Crystal record: Pb2Ge2SSeTe2 (Pmm2)

This crystal was derived from Pb4SSeTe2 (Pmm2; itself made from Pb2SSe by substitution) by replacing 50% of the Pb by Ge in an ordered pattern.

We optimised the atoms and lattice with plane-wave PBE in GPAW, keeping the symmetry. We then ran the hybrid HSE06 (VASP) and r2SCAN (VASP) on the result. For comparison we relaxed it with the machine-learned potential SevenNet-l3i5.

Computing times, on virtual CPUs of a shared server
Method | k-points | One run
PBE (GPAW) | 6×4×3 | 2.4 min on 2 CPUs
r2SCAN (VASP) | 6×4×3 | not given
HSE06 (VASP) | 3×2×2 | not given
SevenNet-l3i5 | n/a | under 1 s on 1 CPU
One run is the wall time to compute the 8-atom cell from scratch, at fixed geometry with those k-points, plus any analysis of its bands, orbitals and charges, which differs between methods.

A machine-learned potential finds that this structure, once disturbed, distorts and gains at least 34 meV per atom. Spin-orbit coupling is left out of the properties listed below, though the crystal holds Pb and Te. The formation energy's elemental references include the S8 molecule.

{"space_group": "Pmm2 (No. 25)", "abc_angstrom": [4.215, 6.159, 9.008], "angles": [90, 90, 90], "sites": [["S", "1b", 0, 0.5, 0.4994], ["Se", "1c", 0.5, 0, 0.7072], ["Te", "1b", 0, 0.5, 0.9981], ["Te", "1c", 0.5, 0, 0.2217], ["Ge", "1a", 0, 0, 0.0158], ["Pb", "1d", 0.5, 0.5, 0.2874], ["Ge", "1a", 0, 0, 0.5266], ["Pb", "1d", 0.5, 0.5, 0.7438]]}

Property | Method and value
Band gap (eV) | PBE gives 0.29, HSE06 gives 0.71, r2SCAN gives 0.45
Formation energy (eV/atom) | PBE gives −0.254, SevenNet-l3i5 gives −0.271
Volume per atom (Å³) | PBE gives 29.23, SevenNet-l3i5 gives 29.28

The PBE gap is so narrow that the bands may be crossed or inverted.

At 0 K, SevenNet-l3i5 finds it unstable, with imaginary vibration at the zone centre (down to 163i cm⁻¹).